Relaxed structures: In2Al5P2As5

In In2Al5P2As5, one As atom in 20 (site 1 of 5) was replaced by Si or S. All runs used one cell of 56 atoms, in which the atoms and the lattice relaxed.

In2Al5P2As5 (R3m), relaxed in r2SCAN+D3(BJ):
{"group": "R3m", "cell": {"a": 4.041, "c": 69.401}, "sites": [["Al", "3a", 0, 0, 0.2843], ["Al", "3a", 0, 0, 0.5733], ["Al", "3a", 0, 0, 0.7112], ["Al", "3a", 0, 0, 0.8599], ["Al", "3a", 0, 0, 0.9977], ["As", "3a", 0, 0, 0.1086], ["As", "3a", 0, 0, 0.3892], ["As", "3a", 0, 0, 0.538], ["As", "3a", 0, 0, 0.6759], ["As", "3a", 0, 0, 0.9625], ["In", "3a", 0, 0, 0.1462], ["In", "3a", 0, 0, 0.427], ["P", "3a", 0, 0, 0.2502], ["P", "3a", 0, 0, 0.8261]]}

In2Al5P2As5 (R3m), relaxed in HSE06:
{"group": "R3m", "cell": {"a": 4.06, "c": 69.729}, "sites": [["Al", "3a", 0, 0, 0.0023], ["Al", "3a", 0, 0, 0.1402], ["Al", "3a", 0, 0, 0.2888], ["Al", "3a", 0, 0, 0.4267], ["Al", "3a", 0, 0, 0.7158], ["As", "3a", 0, 0, 0.0376], ["As", "3a", 0, 0, 0.3241], ["As", "3a", 0, 0, 0.462], ["As", "3a", 0, 0, 0.6107], ["As", "3a", 0, 0, 0.8914], ["In", "3a", 0, 0, 0.5729], ["In", "3a", 0, 0, 0.8538], ["P", "3a", 0, 0, 0.174], ["P", "3a", 0, 0, 0.7498]]}

Si substituting for As (site 1 of 5) in In2Al5P2As5 (R3m), 1 in 20, relaxed in r2SCAN:
{"group": "R3m", "cell": {"a": 8.103, "c": 69.978}, "sites": [["Al", "3a", 0, 0, 0.2839], ["Al", "3a", 0, 0, 0.5735], ["Al", "3a", 0, 0, 0.7106], ["Al", "3a", 0, 0, 0.86], ["Al", "3a", 0, 0, 0.9978], ["Al", "9b", 0.0003, 0.5002, 0.2843], ["Al", "9b", 0.0003, 0.5002, 0.5733], ["Al", "9b", 0.0012, 0.5006, 0.7109], ["Al", "9b", 0.1669, 0.3337, 0.1935], ["Al", "9b", 0.1693, 0.3386, 0.3309], ["As", "3a", 0, 0, 0.1093], ["As", "3a", 0, 0, 0.389], ["As", "3a", 0, 0, 0.5382], ["As", "3a", 0, 0, 0.9625], ["As", "9b", 0, 0.5, 0.1088], ["As", "9b", 0.0003, 0.5002, 0.5381], ["As", "9b", 0.0015, 0.5008, 0.9623], ["As", "9b", 0.1667, 0.3334, 0.7226], ["As", "9b", 0.1672, 0.3343, 0.0091], ["In", "3a", 0, 0, 0.1467], ["In", "3a", 0, 0, 0.4264], ["In", "9b", 0.0002, 0.5001, 0.1463], ["In", "9b", 0.1676, 0.3351, 0.76], ["P", "3a", 0, 0, 0.2499], ["P", "3a", 0, 0, 0.8262], ["P", "9b", 0.1668, 0.3336, 0.5836], ["P", "9b", 0.167, 0.3341, 0.1597], ["Si", "3a", 0, 0, 0.6761]]}

Si substituting for As (site 1 of 5) in In2Al5P2As5 (R3m), 1 in 20, relaxed in PBEsol:
{"group": "R3m", "cell": {"a": 8.09, "c": 69.803}, "sites": [["Al", "3a", 0, 0, 0.2838], ["Al", "3a", 0, 0, 0.5735], ["Al", "3a", 0, 0, 0.7106], ["Al", "3a", 0, 0, 0.8599], ["Al", "3a", 0, 0, 0.9978], ["Al", "9b", 0.0003, 0.5002, 0.2843], ["Al", "9b", 0.0004, 0.5002, 0.5734], ["Al", "9b", 0.0012, 0.5006, 0.711], ["Al", "9b", 0.1669, 0.3338, 0.1934], ["Al", "9b", 0.1695, 0.3391, 0.3309], ["As", "3a", 0, 0, 0.1094], ["As", "3a", 0, 0, 0.389], ["As", "3a", 0, 0, 0.5382], ["As", "3a", 0, 0, 0.9625], ["As", "9b", 0, 0.5, 0.1088], ["As", "9b", 0.0001, 0.5001, 0.3894], ["As", "9b", 0.0004, 0.5002, 0.538], ["As", "9b", 0.0017, 0.5008, 0.9623], ["As", "9b", 0.1674, 0.3347, 0.0091], ["In", "3a", 0, 0, 0.1468], ["In", "3a", 0, 0, 0.4265], ["In", "9b", 0.0002, 0.5001, 0.1463], ["In", "9b", 0.1677, 0.3353, 0.76], ["P", "3a", 0, 0, 0.2498], ["P", "3a", 0, 0, 0.826], ["P", "9b", 0.1668, 0.3337, 0.5835], ["P", "9b", 0.1671, 0.3342, 0.1596], ["Si", "3a", 0, 0, 0.6761]]}

Si substituting for As (site 1 of 5) in In2Al5P2As5 (R3m), 1 in 20, relaxed in r2SCAN+D3(BJ):
{"group": "R3m", "cell": {"a": 8.066, "c": 69.677}, "sites": [["Al", "3a", 0, 0, 0.2839], ["Al", "3a", 0, 0, 0.5735], ["Al", "3a", 0, 0, 0.7106], ["Al", "3a", 0, 0, 0.86], ["Al", "3a", 0, 0, 0.9978], ["Al", "9b", 0.0003, 0.5001, 0.2843], ["Al", "9b", 0.0004, 0.5002, 0.5734], ["Al", "9b", 0.0012, 0.5006, 0.7109], ["Al", "9b", 0.1669, 0.3337, 0.1935], ["Al", "9b", 0.1693, 0.3386, 0.3309], ["As", "3a", 0, 0, 0.1093], ["As", "3a", 0, 0, 0.3889], ["As", "3a", 0, 0, 0.5383], ["As", "3a", 0, 0, 0.9625], ["As", "9b", 0.0001, 0.5, 0.1088], ["As", "9b", 0.0004, 0.5002, 0.5381], ["As", "9b", 0.0016, 0.5008, 0.9623], ["As", "9b", 0.1667, 0.3334, 0.7226], ["As", "9b", 0.1672, 0.3344, 0.0091], ["In", "3a", 0, 0, 0.1467], ["In", "3a", 0, 0, 0.4264], ["In", "9b", 0.0002, 0.5001, 0.1463], ["In", "9b", 0.1676, 0.3352, 0.7599], ["P", "3a", 0, 0, 0.2499], ["P", "3a", 0, 0, 0.8262], ["P", "9b", 0.1668, 0.3337, 0.5835], ["P", "9b", 0.1671, 0.3341, 0.1597], ["Si", "3a", 0, 0, 0.6761]]}

Si substituting for As (site 1 of 5) in In2Al5P2As5 (R3m), 1 in 20, relaxed in HSE06:
{"group": "R3m", "cell": {"a": 8.106, "c": 69.984}, "sites": [["Al", "3a", 0, 0, 0.2838], ["Al", "3a", 0, 0, 0.5734], ["Al", "3a", 0, 0, 0.7107], ["Al", "3a", 0, 0, 0.8599], ["Al", "3a", 0, 0, 0.9977], ["Al", "9b", 0.0002, 0.5001, 0.2842], ["Al", "9b", 0.0003, 0.5002, 0.5733], ["Al", "9b", 0.001, 0.5005, 0.711], ["Al", "9b", 0.1668, 0.3337, 0.1934], ["Al", "9b", 0.1692, 0.3385, 0.3308], ["As", "3a", 0, 0, 0.1092], ["As", "3a", 0, 0, 0.3891], ["As", "3a", 0, 0, 0.5382], ["As", "3a", 0, 0, 0.9625], ["As", "9b", 0.0001, 0.5, 0.1088], ["As", "9b", 0.0003, 0.5002, 0.538], ["As", "9b", 0.0015, 0.5008, 0.9623], ["As", "9b", 0.1668, 0.3335, 0.7228], ["As", "9b", 0.1671, 0.3342, 0.0092], ["In", "3a", 0, 0, 0.1467], ["In", "3a", 0, 0, 0.4266], ["In", "9b", 0.0002, 0.5001, 0.1464], ["In", "9b", 0.1674, 0.3349, 0.7601], ["P", "3a", 0, 0, 0.2499], ["P", "3a", 0, 0, 0.8261], ["P", "9b", 0.1668, 0.3336, 0.5835], ["P", "9b", 0.167, 0.334, 0.1596], ["Si", "3a", 0, 0, 0.6762]]}

S substituting for As (site 1 of 5) in In2Al5P2As5 (R3m), 1 in 20, relaxed in r2SCAN:
{"group": "R3m", "cell": {"a": 8.118, "c": 69.408}, "sites": [["Al", "3a", 0, 0, 0.285], ["Al", "3a", 0, 0, 0.5735], ["Al", "3a", 0, 0, 0.7106], ["Al", "3a", 0, 0, 0.8603], ["Al", "3a", 0, 0, 0.9973], ["Al", "9b", 0.0006, 0.5003, 0.8601], ["Al", "9b", 0.0036, 0.5018, 0.9977], ["Al", "9b", 0.1668, 0.3335, 0.907], ["Al", "9b", 0.1669, 0.3337, 0.6176], ["Al", "9b", 0.1675, 0.3349, 0.0445], ["As", "3a", 0, 0, 0.1078], ["As", "3a", 0, 0, 0.3892], ["As", "3a", 0, 0, 0.538], ["As", "3a", 0, 0, 0.9623], ["As", "9b", 0.0015, 0.5007, 0.3885], ["As", "9b", 0.002, 0.501, 0.6759], ["As", "9b", 0.1669, 0.3339, 0.4419], ["As", "9b", 0.167, 0.3339, 0.8716], ["As", "9b", 0.1682, 0.3364, 0.2961], ["In", "3a", 0, 0, 0.1458], ["In", "3a", 0, 0, 0.4272], ["In", "9b", 0.0022, 0.5011, 0.4267], ["In", "9b", 0.1668, 0.3336, 0.4797], ["P", "3a", 0, 0, 0.2508], ["P", "3a", 0, 0, 0.8263], ["P", "9b", 0.0003, 0.5002, 0.2502], ["P", "9b", 0.001, 0.5005, 0.826], ["S", "3a", 0, 0, 0.6757]]}

S substituting for As (site 1 of 5) in In2Al5P2As5 (R3m), 1 in 20, relaxed in PBEsol:
{"group": "R3m", "cell": {"a": 8.107, "c": 69.22}, "sites": [["Al", "3a", 0, 0, 0.285], ["Al", "3a", 0, 0, 0.5735], ["Al", "3a", 0, 0, 0.7106], ["Al", "3a", 0, 0, 0.8604], ["Al", "3a", 0, 0, 0.9973], ["Al", "9b", 0.0006, 0.5003, 0.86], ["Al", "9b", 0.0029, 0.5014, 0.9977], ["Al", "9b", 0.1669, 0.3338, 0.907], ["Al", "9b", 0.167, 0.3339, 0.6175], ["Al", "9b", 0.1674, 0.3349, 0.0446], ["As", "3a", 0, 0, 0.1078], ["As", "3a", 0, 0, 0.3894], ["As", "3a", 0, 0, 0.5379], ["As", "3a", 0, 0, 0.9622], ["As", "9b", 0.0015, 0.5008, 0.3886], ["As", "9b", 0.0023, 0.5011, 0.676], ["As", "9b", 0.167, 0.334, 0.442], ["As", "9b", 0.1671, 0.3341, 0.8715], ["As", "9b", 0.1684, 0.3369, 0.2959], ["In", "3a", 0, 0, 0.1458], ["In", "3a", 0, 0, 0.4273], ["In", "9b", 0.0026, 0.5013, 0.4268], ["In", "9b", 0.1669, 0.3337, 0.4798], ["P", "3a", 0, 0, 0.2508], ["P", "3a", 0, 0, 0.8263], ["P", "9b", 0.0003, 0.5002, 0.2501], ["P", "9b", 0.0012, 0.5006, 0.8259], ["S", "3a", 0, 0, 0.6756]]}

S substituting for As (site 1 of 5) in In2Al5P2As5 (R3m), 1 in 20, relaxed in r2SCAN+D3(BJ):
{"group": "R3m", "cell": {"a": 8.081, "c": 69.082}, "sites": [["Al", "3a", 0, 0, 0.0027], ["Al", "3a", 0, 0, 0.1396], ["Al", "3a", 0, 0, 0.2894], ["Al", "3a", 0, 0, 0.4265], ["Al", "3a", 0, 0, 0.715], ["Al", "9b", 0.0001, 0.5001, 0.4263], ["Al", "9b", 0.0003, 0.5001, 0.7157], ["Al", "9b", 0.0017, 0.5009, 0.2888], ["Al", "9b", 0.167, 0.334, 0.4732], ["Al", "9b", 0.1682, 0.3365, 0.3356], ["As", "3a", 0, 0, 0.0378], ["As", "3a", 0, 0, 0.462], ["As", "3a", 0, 0, 0.6108], ["As", "3a", 0, 0, 0.8922], ["As", "9b", 0.0006, 0.5003, 0.8914], ["As", "9b", 0.0007, 0.5003, 0.4617], ["As", "9b", 0.0032, 0.5016, 0.0373], ["As", "9b", 0.1674, 0.3349, 0.9449], ["As", "9b", 0.1677, 0.3354, 0.6575], ["In", "3a", 0, 0, 0.5729], ["In", "3a", 0, 0, 0.8542], ["In", "9b", 0.0003, 0.5002, 0.8536], ["In", "9b", 0.1679, 0.3357, 0.9067], ["P", "3a", 0, 0, 0.1737], ["P", "3a", 0, 0, 0.7492], ["P", "9b", 0.1668, 0.3337, 0.0831], ["P", "9b", 0.1672, 0.3345, 0.5073], ["S", "3a", 0, 0, 0.3244]]}

S substituting for As (site 1 of 5) in In2Al5P2As5 (R3m), 1 in 20, relaxed in HSE06:
{"group": "R3m", "cell": {"a": 8.119, "c": 69.409}, "sites": [["Al", "3a", 0, 0, 0.0025], ["Al", "3a", 0, 0, 0.1398], ["Al", "3a", 0, 0, 0.2895], ["Al", "3a", 0, 0, 0.4265], ["Al", "3a", 0, 0, 0.7149], ["Al", "9b", 0.0003, 0.5002, 0.7157], ["Al", "9b", 0.0007, 0.5004, 0.4263], ["Al", "9b", 0.0012, 0.5006, 0.2889], ["Al", "9b", 0.1669, 0.3339, 0.4733], ["Al", "9b", 0.1686, 0.3373, 0.3355], ["As", "3a", 0, 0, 0.0377], ["As", "3a", 0, 0, 0.462], ["As", "3a", 0, 0, 0.6108], ["As", "3a", 0, 0, 0.8922], ["As", "9b", 0.0005, 0.5002, 0.8915], ["As", "9b", 0.0005, 0.5002, 0.4618], ["As", "9b", 0.0029, 0.5014, 0.0373], ["As", "9b", 0.1674, 0.3347, 0.6574], ["As", "9b", 0.1675, 0.3351, 0.9448], ["In", "3a", 0, 0, 0.5728], ["In", "3a", 0, 0, 0.8542], ["In", "9b", 0.0003, 0.5002, 0.8536], ["In", "9b", 0.1678, 0.3356, 0.9066], ["P", "3a", 0, 0, 0.1738], ["P", "3a", 0, 0, 0.7492], ["P", "9b", 0.1669, 0.3337, 0.0831], ["P", "9b", 0.1672, 0.3343, 0.5074], ["S", "3a", 0, 0, 0.3243]]}
